Relaxed structures: ZrSiO4

In ZrSiO4, a fraction x of the Zr atoms was replaced by Ti. Every composition used one cell of 24 atoms with 4 of these sites, and the atoms and the lattice relaxed.

ZrSiO4 (C2/c), relaxed in r2SCAN (VASP):
{"group": "C2/c", "cell": {"a": 6.706, "b": 10.529, "c": 4.742, "beta": 134.99}, "sites": [["O", "8f", 0.1569, 0.2975, 0.1482], ["O", "8f", 0.2413, 0.0475, 0.3343], ["Si", "4e", 0, 0.375, 0.25], ["Zr", "4e", 0, 0.125, 0.75]]}

ZrSiO4 (started in C2/c), relaxed in PBEsol (Quantum ESPRESSO) (doubtful: it relaxed to a cell whose proportions differ from the given one's by over 8%):
{"group": "I4_1/a", "origin": 2, "cell": {"a": 4.736, "c": 10.469}, "sites": [["O", "16f", 0.159, 0.0095, 0.7967], ["Si", "4a", 0, 0.25, 0.125], ["Zr", "4b", 0, 0.25, 0.625]]}

Zr3TiSi4O16 (C2), relaxed in PBEsol (Quantum ESPRESSO) (doubtful: it relaxed to a cell whose proportions differ from the given one's by over 8%):
{"group": "C2", "cell": {"a": 6.638, "b": 10.397, "c": 6.639, "beta": 90.02}, "sites": [["O", "4c", 0.0383, 0.6701, 0.2946], ["O", "4c", 0.0413, 0.1707, 0.8042], ["O", "4c", 0.0466, 0.4198, 0.2101], ["O", "4c", 0.0496, 0.9269, 0.719], ["O", "4c", 0.1954, 0.8303, 0.0392], ["O", "4c", 0.2057, 0.3292, 0.54], ["O", "4c", 0.21, 0.0802, 0.452], ["O", "4c", 0.2191, 0.5731, 0.9515], ["Si", "2a", 0, 0.4995, 0], ["Si", "2b", 0, 0.0007, 0.5], ["Si", "4c", 0.2488, 0.7501, 0.2478], ["Ti", "2a", 0, 0.9991, 0], ["Zr", "2b", 0, 0.5003, 0.5], ["Zr", "4c", 0.2474, 0.2499, 0.2465]]}

ZrTiSi2O8 (I-4), relaxed in r2SCAN (VASP):
{"group": "I-4", "cell": {"a": 4.657, "c": 10.378}, "sites": [["O", "8g", 0.1603, 0.7404, 0.9201], ["O", "8g", 0.1717, 0.2346, 0.3239], ["Si", "2a", 0, 0, 0], ["Si", "2c", 0, 0.5, 0.25], ["Ti", "2d", 0, 0.5, 0.75], ["Zr", "2b", 0, 0, 0.5]]}

ZrTiSi2O8 (I-4), relaxed in PBEsol (Quantum ESPRESSO) (doubtful: it relaxed to a cell whose proportions differ from the given one's by over 8%):
{"group": "I-4", "cell": {"a": 4.652, "c": 10.312}, "sites": [["O", "8g", 0.1621, 0.7397, 0.419], ["O", "8g", 0.1736, 0.2336, 0.8247], ["Si", "2b", 0, 0, 0.5], ["Si", "2d", 0, 0.5, 0.75], ["Ti", "2c", 0, 0.5, 0.25], ["Zr", "2a", 0, 0, 0]]}

ZrTi3Si4O16 (C2), relaxed in PBEsol (Quantum ESPRESSO) (doubtful: it relaxed to a cell whose proportions differ from the given one's by over 8%):
{"group": "C2", "cell": {"a": 6.517, "b": 10.225, "c": 6.518, "beta": 90.0}, "sites": [["O", "4c", 0.0274, 0.6736, 0.7101], ["O", "4c", 0.0305, 0.1739, 0.1992], ["O", "4c", 0.0458, 0.4164, 0.7883], ["O", "4c", 0.0476, 0.9248, 0.2783], ["O", "4c", 0.1992, 0.8257, 0.9723], ["O", "4c", 0.2103, 0.3269, 0.4699], ["O", "4c", 0.2114, 0.084, 0.5459], ["O", "4c", 0.222, 0.575, 0.0478], ["Si", "2a", 0, 0.4995, 0], ["Si", "2b", 0, 0.0006, 0.5], ["Si", "4c", 0.2488, 0.7501, 0.752], ["Ti", "2a", 0, 0.999, 0], ["Ti", "4c", 0.2458, 0.2498, 0.7537], ["Zr", "2b", 0, 0.5007, 0.5]]}

TiSiO4 (I41/a), relaxed in r2SCAN (VASP):
{"group": "I4_1/a", "origin": 2, "cell": {"a": 4.569, "c": 10.201}, "sites": [["O", "16f", 0.1759, 0.484, 0.2984], ["Si", "4b", 0, 0.25, 0.625], ["Ti", "4a", 0, 0.25, 0.125]]}
